Tetragonal Sc4TaNbCo6 from first principles

This crystal was modelled from Sc2ZrCo3 (P4/mmm) by replacing 50% of the Zr by Ta in an ordered pattern, then replacing Zr by Nb.

How was it computed?
r2SCAN: meta-GGA DFT, gave the structure
HSE12s: hybrid DFT, relaxed for itself
PBEsol: plane-wave DFT, relaxed for itself

Computing times, on virtual CPUs of a shared AMD EPYC server
Method | k-points | One run
r2SCAN | 8×8×8 | 1.8 min on 2 CPUs
PBEsol | 8×8×8 | 2.5 min on 1 CPU
r2SCAN (second run) | 8×8×8 | 2.4 min on 4 CPUs
HSE12s | 8×8×8 | 2.6 min on 16 CPUs
PBEsol+DMFT (w2dynamics) | 8×8×8 | not given
One run is the wall time to compute the 12-atom cell from scratch, at fixed geometry with those k-points, plus any analysis of its bands, orbitals and charges, which differs between methods. DMFT's k-points and times are for primitive cells, which can have fewer atoms, and one run covers its bands and all the iterations of its loop.

r2SCAN tends to overstate a metal's moments. HSE12s tends to make a metal's bands too wide and its moments too large, so a GGA is often nearer to measurement. HSE12s is a refit of the screened hybrid HSE06, with more exact exchange of half the range. The density of states is a broadened average over interpolated bands, and can be 20% or more from the value at the Fermi level itself. The spins were started parallel, and another order may lie lower.

What does the calculation predict?
Property | r2SCAN | HSE12s | PBEsol
Formation energy (eV/atom) | −0.302 | n/a | −0.287
Spin moment per atom (μB) | 0.36 | 0.40 | 0.27
Volume per atom (Å³) | 15.24 | 16.33 | 14.53
Bulk modulus (GPa) | 128 | n/a | 140
Density of states within 0.4 eV of E_F (states/eV per atom) | 0.47 | 0.44 | 0.85
Shear modulus (GPa) | 72 | n/a | 57

It has no band gap in r2SCAN. It has none in HSE12s either. Dynamical mean-field theory (PBEsol+DMFT in w2dynamics; U = 7.3 eV and J = 0.88 eV on Co d; U = 3 eV and J = 0.48 eV on Nb d) describes the paramagnet at 600 K. Such results depend on U and J. The paramagnet is a Fermi liquid. It has a mass enhancement of 1.7 and no large unscreened d moment.

What is known of its stability?
At 0 K, the machine-learned potential SevenNet-0 finds it unstable, with imaginary vibration at the zone centre (down to 33i cm⁻¹).

Where are the atoms?
{"space_group": "I4/mmm (No. 139)", "abc_angstrom": [4.391, 4.391, 18.965], "angles": [90, 90, 90], "sites": [["Sc", "4e", 0, 0, 0.1672], ["Sc", "4e", 0, 0, 0.3325], ["Co", "4d", 0, 0.5, 0.25], ["Co", "8g", 0, 0.5, 0.0754], ["Ta", "2a", 0, 0, 0], ["Nb", "2b", 0, 0, 0.5]]}